Relaxed structures: NbSbI

The amount of Te in NbSbI was varied, by putting it in place of one I atom in cells of 24 and 12 atoms. In each cell the atoms and the lattice relaxed.

NbSbI (P-6m2), relaxed in LDA (Quantum ESPRESSO):
{"group": "P-6m2", "cell": {"a": 3.41, "c": 14.311}, "sites": [["I", "2i", "2/3", "1/3", 0.3621], ["Nb", "1b", 0, 0, 0.5], ["Nb", "1e", "2/3", "1/3", 0], ["Sb", "2g", 0, 0, 0.1426]]}

Te substituting for I in NbSbI (P-6m2), 12.5% Te, relaxed in rev-vdW-DF2 (VASP):
{"group": "P3m1", "cell": {"a": 6.943, "c": 14.649}, "sites": [["I", "1a", 0, 0, 0.3632], ["I", "3d", 0.0008, 0.5004, 0.6345], ["I", "3d", 0.5002, 0.0003, 0.3651], ["Nb", "1a", 0, 0, 0.9998], ["Nb", "1c", "2/3", "1/3", 0.4997], ["Nb", "3d", 0.0002, 0.5001, 0.0005], ["Nb", "3d", 0.1641, 0.3281, 0.5007], ["Sb", "1c", "2/3", "1/3", 0.1419], ["Sb", "1c", "2/3", "1/3", 0.8587], ["Sb", "3d", 0.1663, 0.3327, 0.1418], ["Sb", "3d", 0.167, 0.3339, 0.8582], ["Te", "1a", 0, 0, 0.6342]]}

Te substituting for I in NbSbI (P-6m2), 25% Te, relaxed in rev-vdW-DF2 (VASP):
12
Lattice="3.4751 0 0 -1.7375 3.0095 0 0 0 29.3183" pbc="T T T"
Sb 0 2.006 2.061
I 0 0 5.473
Nb 0 2.006 7.44
Te 0 0 9.338
Sb 0 2.006 12.568
Nb 0 0 14.645
Sb 0 2.006 16.711
I 0 0 19.956
Nb 0 2.006 21.954
I 0 0 23.953
Sb 0 2.006 27.202
Nb 0 0 29.269

Te substituting for I in NbSbI (P-6m2), 25% Te, relaxed in LDA (Quantum ESPRESSO):
12
Lattice="3.42 0 0 -1.71 2.9618 0 0 0 28.6391" pbc="T T T"
Sb 0 1.975 2.026
I 0 0 5.329
Nb 0 1.975 7.266
Te 0 0 9.156
Sb 0 1.975 12.26
Nb 0 0 14.307
Sb 0 1.975 16.343
I 0 0 19.473
Nb 0 1.975 21.443
I 0 0 23.413
Sb 0 1.975 26.55
Nb 0 0 28.587
